Crystal record: Nb6WAl (Cmmm)

This crystal was derived from Nb6VAl (Cmmm) by replacing V by W.

The geometry is from r2SCAN (our DFT code, 500 eV cutoff) under symmetry constraints. Values from the hybrid HSE06 (our DFT code) and PBEsol (our DFT code) follow a separate relaxation.

Computing times, on virtual CPUs of a shared AMD EPYC server
Method | k-points | One run
r2SCAN (our DFT code) | 7×7×8 | 70 s on 1 CPU
PBEsol (our DFT code) | 7×7×8 | 43 s on 1 CPU
r2SCAN+SOC (our DFT code) | 7×7×8 | 85 s on 2 CPUs
TM (VASP) | 7×7×8 | not given
HSE06 (our DFT code) | 6×6×7 | 46 s on 6 CPUs
One run is the wall time to compute the 8-atom cell from scratch, at fixed geometry with those k-points, plus any analysis of its bands, orbitals and charges, which differs between methods.

The resistivity is only the part that phonons cause in a perfect, ordered crystal, by the Boltzmann equation with harmonic phonons and no thermal expansion. In tests, half of 74 compounds measured 1.1 to 2 times r2SCAN's value, or 1.2 to 2.1 times PBEsol's, in part from their defects. A quarter measured more, carbides often several times as much, and a few about a third less than was computed. Spin-orbit coupling is left out, and can matter with W: in tests with Ta, W, Re, Ir and Pt, leaving it out put the resistivity 4 to 36% low. The mean over directions is the inverse of the mean conductivity, and is near a polycrystal's value. HSE06 tends to make a metal's bands too wide and its moments too large, so a GGA is often nearer to measurement.

The crystal is orthorhombic (Cmmm). Its primitive cell in POSCAR format:
Nb6WAl
1.0
3.3011 -4.6076 0
3.3011 4.6076 0
0 0 4.5809
Al W Nb
1 1 6
Direct
0.5 0.5 0
0 0 0
0 0.5 0
0.5 0 0
0.2334 0.2334 0.5
0.7666 0.7666 0.5
0.7399 0.2601 0.5
0.2601 0.7399 0.5

Formation energy (eV/atom): r2SCAN gives −0.118, HSE06 gives −0.133, PBEsol gives −0.096
Volume per atom (Å³): r2SCAN gives 17.42, HSE06 gives 17.23, PBEsol gives 17.00
Resistivity from phonons at 300 K (mean over directions), in μΩ cm: r2SCAN gives 31.4, PBEsol gives 28.2
Bulk modulus (GPa): HSE06 gives 189, PBEsol gives 189

It has no band gap in r2SCAN, and the states at the Fermi level are mainly Nb d. It has none in HSE06 either.

At 0 K, r2SCAN finds no imaginary vibration in a supercell of 96 atoms.